Trigonal FeCu from first principles

FeCu was built from NiCu (R-3m; itself made from Ni by substitution) by replacing Ni by Fe.

We optimised the atoms and lattice with plane-wave PBEsol in GPAW, keeping the symmetry. For comparison we relaxed it with the machine-learned potential PET-OMat-S.

Computing times, on virtual CPUs of a shared Intel Xeon (Granite Rapids) server
Method | k-points | One run
PBEsol (GPAW) | 18×18×18 | 3 min on 8 CPUs
LAK (VASP) | 18×18×18 | not given
PET-OMat-S | n/a | under 1 s on 1 CPU
One run is the wall time to compute the 2-atom cell from scratch, at fixed geometry with those k-points, plus any analysis of its bands, orbitals and charges, which differs between methods.

Bulk FeCu was computed with parallel spins. At its relaxed geometry under PBEsol, one antiparallel start ends about 155 meV per magnetic atom higher, and no other order was tried.

data_FeCu
_symmetry_space_group_name_H-M 'R-3m'
_symmetry_Int_Tables_number 166
_cell_length_a 2.488
_cell_length_b 2.488
_cell_length_c 12.682
_cell_angle_alpha 90
_cell_angle_beta 90
_cell_angle_gamma 120
loop_
_atom_site_label
_atom_site_fract_x
_atom_site_fract_y
_atom_site_fract_z
Fe1 0 0 0.5
Cu1 0 0 0

At 0 K, PET-OMat-S finds no imaginary vibration in a supercell of 64 atoms. In PBEsol it is unstable against its elements.

Formation energy (eV/atom): PBEsol gives 0.162, PET-OMat-S gives 0.162
Spin moment per atom (μB): PBEsol gives 1.16
Volume per atom (Å³): PBEsol gives 11.33, PET-OMat-S gives 11.71
Bulk modulus (GPa): PET-OMat-S gives 122

It has no band gap in PBEsol, and the states at the Fermi level are mainly Fe d.

The measured saturation moment per atom is 1.162 μB (Jiang et al., 1994; on samples of about this composition whose sites are disordered; it includes the orbital moment), while PBEsol gives 1.16 μB. The measured formation enthalpy is 0.1347 eV/atom (Ma et al., 1993; on samples of about this composition whose sites are disordered; it is an enthalpy at finite temperature), while PBEsol gives 0.162 eV/atom. The measured ordered moment of Fe is 2.35 μB (Jiang et al., 1994; on samples of about this composition whose sites are disordered; it includes the orbital moment), while PBEsol gives 2.26 μB.